Crystal record: YCuIn (C2/m)

YCuIn was derived from YCuZn (C2/m) by replacing Zn by In.

Structure relaxed by r2SCAN in our DFT code. Relaxed separately: PBEsol (our DFT code).

Computing times, on virtual CPUs of a shared AMD EPYC server
Method | k-points | One run
r2SCAN (our DFT code) | 10×10×7 | 2.5 min on 1 CPU
PBEsol (our DFT code) | 10×10×7 | 94 s on 1 CPU
r2SCAN+rVV10 (our DFT code) | 10×10×7 | 1.8 min on 1 CPU
HSE06 (our DFT code) | 8×8×6 | 2.5 min on 6 CPUs
HSEsol (our DFT code) | 8×8×6 | 2.7 min on 6 CPUs
One run is the wall time to compute the 6-atom cell from scratch, at fixed geometry with those k-points, plus any analysis of its bands, orbitals and charges, which differs between methods.

The plasma energy is the unscreened one, from the bands' slopes on the Fermi surface, which was sampled on a fine grid of its own, and not on the k-mesh. It is not the plasmon's energy, which is shifted by transitions between bands. Among metals that have been measured, Drude fits to optical data mostly come within 10% of such values for simple and noble metals. They are up to about 40% lower for transition metals and their compounds, and lower still for strongly correlated ones. The mean over directions is a root mean square. The resistivity is only the part that phonons cause in a perfect, ordered crystal, by the Boltzmann equation with harmonic phonons and no thermal expansion. In tests, half of 74 compounds measured 1.1 to 2 times r2SCAN's value, or 1.2 to 2.1 times PBEsol's, in part from their defects. A quarter measured more, carbides often several times as much, and a few about a third less than was computed. The mean over directions is the inverse of the mean conductivity, and is near a polycrystal's value.

The crystal is monoclinic (C2/m). Its primitive cell in POSCAR format:
YCuIn
1.0
5.2393 -2.1877 0.1086
5.2393 2.1877 0.1086
-4.6791 0 5.4938
Cu In Y
2 2 2
Direct
0.352 0.352 0.3158
0.648 0.648 0.6842
0.3258 0.3258 0.899
0.6742 0.6742 0.101
0.0548 0.0548 0.3176
0.9452 0.9452 0.6824

Property | r2SCAN | PBEsol
Formation energy (eV/atom) | −0.458 | −0.410
Volume per atom (Å³) | 21.36 | 20.71
Resistivity from phonons at 300 K (mean over directions), in μΩ cm | 31.7 | 32.5
Drude plasma energy (mean over directions), in eV | 3.96 | 3.91

It has no band gap in r2SCAN. It has none in HSE06 or HSEsol either. VdW-DF2 in the program VASP disagrees on the volume per atom, giving 23.46 Å³.

At 0 K, r2SCAN finds no imaginary vibration in a supercell of 192 atoms.